Relaxed structures: Fe4Co3Pd

Films of Fe4Co3Pd with (110) faces were cut to different thicknesses. Each has the bulk's composition, and bare surfaces. The in-plane lattice was held at the bulk's, and all atoms relaxed.

Fe4Co3Pd (I41/amd), spin-polarized, relaxed in r2SCAN:
{"group": "I4_1/amd", "origin": 2, "cell": {"a": 5.804, "c": 11.499}, "sites": [["Co", "4b", 0, 0.25, 0.375], ["Co", "8e", 0, 0.25, 0.1215], ["Fe", "16f", 0.2343, 0, 0.5], ["Pd", "4a", 0, 0.25, 0.875]]}

The (110) surface of Fe4Co3Pd (I41/amd), 4.1 Å film, spin-polarized, relaxed in PBEsol:
16
Lattice="6.9386 -0.0001 0 -2.1761 6.5885 0 0 0 15.1907" pbc="T T F"
Fe 2.288 0.742 6.532
Fe 2.474 5.847 6.532
Fe -0.031 2.439 6.588
Pd 2.381 3.294 6.552
Fe 4.793 4.149 6.588
Co 0 0 6.712
Co 4.634 1.668 6.778
Co 0.128 4.921 6.778
Co 1.216 1.626 8.412
Co 3.546 4.962 8.412
Co -1.088 3.294 8.479
Pd 3.469 0 8.639
Fe 5.881 0.855 8.602
Fe -1.119 5.734 8.602
Fe 3.562 2.552 8.659
Fe 1.2 4.036 8.659

The (110) surface of Fe4Co3Pd (I41/amd), 4.1 Å film, spin-polarized, relaxed in r2SCAN:
16
Lattice="7.0647 -0.0424 0 -2.2558 6.695 0 0 0 15.1907" pbc="T T F"
Fe 2.318 0.75 6.531
Fe 2.491 5.902 6.531
Fe -0.047 2.476 6.585
Pd 2.404 3.326 6.561
Fe 4.856 4.177 6.585
Co 0 0 6.697
Co 4.716 1.666 6.756
Co 0.093 4.986 6.756
Co 1.221 1.639 8.434
Co 3.588 5.014 8.434
Co -1.128 3.347 8.494
Pd 3.532 -0.021 8.63
Fe 5.984 0.829 8.606
Fe -1.175 5.823 8.606
Fe 3.618 2.555 8.659
Fe 1.19 4.098 8.659

The (110) surface of Fe4Co3Pd (I41/amd), 6.1 Å film, spin-polarized, relaxed in PBEsol:
24
Lattice="6.9386 -0.0001 0 -2.1761 6.5885 0 0 0 17.2231" pbc="T T F"
Fe 2.267 0.751 6.495
Fe 2.495 5.837 6.495
Fe -0.029 2.432 6.6
Pd 2.381 3.294 6.55
Fe 4.792 4.156 6.6
Co 0 0 6.718
Co 4.651 1.669 6.734
Co 0.112 4.919 6.734
Pd 3.469 0 8.612
Fe 5.853 0.878 8.583
Co 1.225 1.622 8.612
Fe 3.556 2.539 8.64
Co -1.088 3.294 8.612
Fe 1.207 4.049 8.64
Co 3.538 4.966 8.612
Fe -1.091 5.71 8.583
Co 4.684 1.645 10.489
Co 2.381 3.294 10.505
Co 0.079 4.943 10.489
Fe 0.062 2.559 10.623
Fe 4.7 4.029 10.623
Pd 0 0 10.673
Fe 2.379 0.906 10.728
Fe 2.383 5.682 10.728

The (110) surface of Fe4Co3Pd (I41/amd), 6.1 Å film, spin-polarized, relaxed in r2SCAN:
24
Lattice="7.0647 -0.0424 0 -2.2558 6.695 0 0 0 17.2231" pbc="T T F"
Fe 2.311 0.748 6.476
Fe 2.498 5.905 6.476
Fe -0.039 2.465 6.591
Pd 2.404 3.326 6.578
Fe 4.847 4.187 6.591
Co 0 0 6.702
Co 4.715 1.661 6.709
Co 0.094 4.992 6.709
Pd 3.532 -0.021 8.612
Fe 5.946 0.859 8.572
Co 1.228 1.644 8.612
Co -1.128 3.347 8.612
Co 3.58 5.008 8.612
Fe -1.137 5.793 8.572
Fe 3.611 2.547 8.651
Fe 1.198 4.106 8.651
Co 4.759 1.629 10.514
Co 2.404 3.326 10.521
Co 0.05 5.024 10.514
Pd 0 0 10.645
Fe 0.052 2.59 10.632
Fe 4.757 4.063 10.632
Fe 2.419 0.898 10.747
Fe 2.39 5.755 10.747

The (110) surface of Fe4Co3Pd (I41/amd), 8.1 Å film, spin-polarized, relaxed in PBEsol:
32
Lattice="6.9386 -0.0001 0 -2.1761 6.5885 0 0 0 19.2555" pbc="T T F"
Fe 2.252 0.753 6.455
Fe 2.51 5.835 6.455
Fe -0.033 2.436 6.605
Pd 2.381 3.294 6.561
Fe 4.795 4.152 6.605
Co 0 0 6.734
Co 4.643 1.67 6.747
Co 0.12 4.919 6.747
Pd 3.469 0 8.541
Fe 5.845 0.879 8.589
Co 1.226 1.63 8.584
Co -1.088 3.294 8.606
Co 3.536 4.958 8.584
Fe -1.082 5.709 8.589
Fe 3.551 2.541 8.658
Fe 1.212 4.048 8.658
Fe 0.082 2.541 10.598
Co 2.381 3.294 10.65
Fe 4.681 4.047 10.598
Pd 0 0 10.714
Fe 2.375 0.879 10.666
Co 4.696 1.63 10.671
Co 0.067 4.958 10.671
Fe 2.387 5.709 10.666
Co 3.469 0 12.521
Co 1.173 1.67 12.509
Co 3.589 4.919 12.509
Fe 3.436 2.436 12.651
Pd -1.088 3.294 12.695
Fe 1.326 4.152 12.651
Fe 5.722 0.753 12.801
Fe -0.959 5.835 12.801

The (110) surface of Fe4Co3Pd (I41/amd), 8.1 Å film, spin-polarized, relaxed in r2SCAN:
32
Lattice="7.0647 -0.0424 0 -2.2558 6.695 0 0 0 19.2555" pbc="T T F"
Fe 2.31 0.747 6.446
Fe 2.499 5.905 6.446
Fe -0.045 2.473 6.579
Pd 2.404 3.326 6.573
Fe 4.853 4.179 6.579
Co 0 0 6.703
Co 4.709 1.665 6.716
Co 0.1 4.988 6.716
Pd 3.532 -0.021 8.587
Fe 5.94 0.857 8.552
Co 1.23 1.651 8.59
Fe 3.609 2.544 8.641
Co -1.128 3.347 8.618
Fe 1.199 4.108 8.641
Co 3.579 5.002 8.59
Fe -1.131 5.796 8.552
Fe 0.077 2.565 10.615
Co 2.404 3.326 10.638
Fe 4.732 4.087 10.615
Pd 0 0 10.669
Fe 2.407 0.878 10.703
Co 4.762 1.629 10.666
Co 0.046 5.023 10.666
Fe 2.402 5.775 10.703
Co 1.177 1.686 12.54
Co 3.632 4.966 12.54
Co 3.532 -0.021 12.552
Fe 3.488 2.452 12.676
Pd -1.128 3.347 12.682
Fe 1.321 4.201 12.676
Fe 5.842 0.726 12.809
Fe -1.033 5.926 12.809

The (110) surface of Fe4Co3Pd (I41/amd), 10.2 Å film, spin-polarized, relaxed in PBEsol:
40
Lattice="6.9386 -0.0001 0 -2.1761 6.5885 0 0 0 21.2879" pbc="T T F"
Fe 2.258 0.752 6.462
Fe 2.505 5.836 6.462
Fe -0.032 2.435 6.607
Pd 2.381 3.294 6.561
Fe 4.794 4.153 6.607
Co 0 0 6.722
Co 4.631 1.676 6.74
Co 0.132 4.912 6.74
Pd 3.469 0 8.565
Fe 5.837 0.89 8.558
Co 1.228 1.615 8.599
Co -1.088 3.294 8.615
Co 3.535 4.974 8.599
Fe -1.074 5.699 8.558
Fe 3.541 2.545 8.663
Fe 1.222 4.043 8.663
Pd 0 0 10.644
Co 4.69 1.625 10.644
Fe 0.092 2.536 10.593
Co 2.381 3.294 10.644
Fe 4.67 4.052 10.593
Co 0.073 4.963 10.644
Fe 2.379 0.883 10.695
Fe 2.383 5.705 10.695
Fe 3.456 2.428 12.625
Fe 1.306 4.16 12.625
Co 3.469 0 12.673
Fe 5.748 0.767 12.729
Co 1.148 1.672 12.689
Pd -1.088 3.294 12.723
Co 3.614 4.916 12.689
Fe -0.986 5.821 12.729
Co 4.623 1.665 14.548
Co 0.139 4.923 14.548
Co 0 0 14.566
Fe 2.322 0.734 14.681
Pd 2.381 3.294 14.726
Fe 2.44 5.855 14.681
Fe 0.006 2.38 14.826
Fe 4.756 4.209 14.826

The (110) surface of Fe4Co3Pd (I41/amd), 10.2 Å film, spin-polarized, relaxed in r2SCAN:
40
Lattice="7.0647 -0.0424 0 -2.2558 6.695 0 0 0 21.2879" pbc="T T F"
Fe 2.309 0.749 6.443
Fe 2.5 5.903 6.443
Fe -0.042 2.472 6.574
Pd 2.404 3.326 6.568
Fe 4.851 4.18 6.574
Co 0 0 6.691
Co 4.708 1.669 6.705
Co 0.101 4.983 6.705
Fe 5.937 0.857 8.533
Fe -1.128 5.796 8.533
Pd 3.532 -0.021 8.58
Co 1.233 1.648 8.593
Fe 3.605 2.545 8.634
Co -1.128 3.347 8.614
Fe 1.203 4.108 8.634
Co 3.575 5.004 8.593
Pd 0 0 10.644
Co 4.756 1.626 10.644
Fe 0.077 2.56 10.591
Co 2.404 3.326 10.644
Fe 4.732 4.093 10.591
Co 0.053 5.026 10.644
Fe 2.407 0.875 10.696
Fe 2.402 5.777 10.696
Co 3.532 -0.021 12.674
Co 1.178 1.688 12.694
Fe 3.523 2.431 12.654
Pd -1.128 3.347 12.708
Fe 1.285 4.222 12.654
Co 3.631 4.965 12.694
Fe 5.857 0.747 12.755
Fe -1.048 5.906 12.755
Co 0 0 14.597
Co 4.7 1.659 14.583
Co 0.108 4.994 14.583
Fe 2.361 0.735 14.714
Pd 2.404 3.326 14.72
Fe 2.448 5.917 14.714
Fe -0.013 2.427 14.845
Fe 4.822 4.225 14.845
